Orthorhombic Hf2TaPtSi4 from first principles

This crystal was built from Hf2TiNiSi4 (Pmm2; itself made from TiSi by substitution) by replacing Ti by Ta, then replacing Ni by Pt.

The geometry is from r2SCAN (VASP, 500 eV cutoff) under symmetry constraints. Single-point runs followed with the hybrid HSE06 (VASP). Values from PBEsol (VASP) and the machine-learned potential MACE-MPA-0 follow a separate relaxation.

Computing times, on virtual CPUs of a shared Intel Xeon server
Method | k-points | One run
r2SCAN (VASP) | 10×5×8 | not given
r2SCAN (GPAW) | 10×5×8 | 3.5 min on 8 CPUs
PBEsol (VASP) | 10×5×8 | not given
r2SCAN-L (VASP) | 10×5×8 | not given
MS2 (GPAW) | 10×5×8 | 6.9 min on 4 CPUs
HSE06 (VASP) | 10×6×8 | not given
MACE-MPA-0 | n/a | under 1 s on 1 CPU
One run is the wall time to compute the 8-atom cell from scratch, at fixed geometry with those k-points, plus any analysis of its bands, orbitals and charges, which differs between methods. HSE06 (VASP) takes its exact exchange from every second k-point along each axis.

A machine-learned potential finds that this structure, once disturbed, distorts and gains at least 130 meV per atom. HSE06 tends to make a metal's bands too wide and its moments too large, so a GGA is often nearer to measurement. The density of states is a broadened average over interpolated bands, and can be 20% or more from the value at the Fermi level itself.

The crystal is orthorhombic (Pmm2). Its primitive cell in JSON:
{"lattice_angstrom": [[3.8471, 0.0, 0.0], [0.0, 6.9044, 0.0], [0.0, 0.0, 4.8779]], "species": ["Si", "Si", "Si", "Si", "Ta", "Pt", "Hf", "Hf"], "fractional": [[0.0, 0.7385, 0.6152], [0.0, 0.2615, 0.6152], [0.5, 0.2754, 0.0044], [0.5, 0.7246, 0.0044], [0.5, 0.5, 0.4771], [0.0, 0.5, 0.013], [0.5, 0.0, 0.5876], [0.0, 0.0, 0.089]]}

At 0 K, MACE-MPA-0 finds it unstable, with imaginary vibration at the zone centre (down to 36i cm⁻¹).

Formation energy (eV/atom): r2SCAN gives −0.378, PBEsol gives −0.467, MACE-MPA-0 gives −0.372
Volume per atom (Å³): r2SCAN gives 16.20, PBEsol gives 15.92, MACE-MPA-0 gives 16.56
Density of states at E_F (states/eV per atom): r2SCAN gives 0.51, HSE06 gives 0.42, PBEsol gives 0.53

It has no band gap in r2SCAN, and the states at the Fermi level are mainly Ta d and Hf d. It has none in HSE06 either.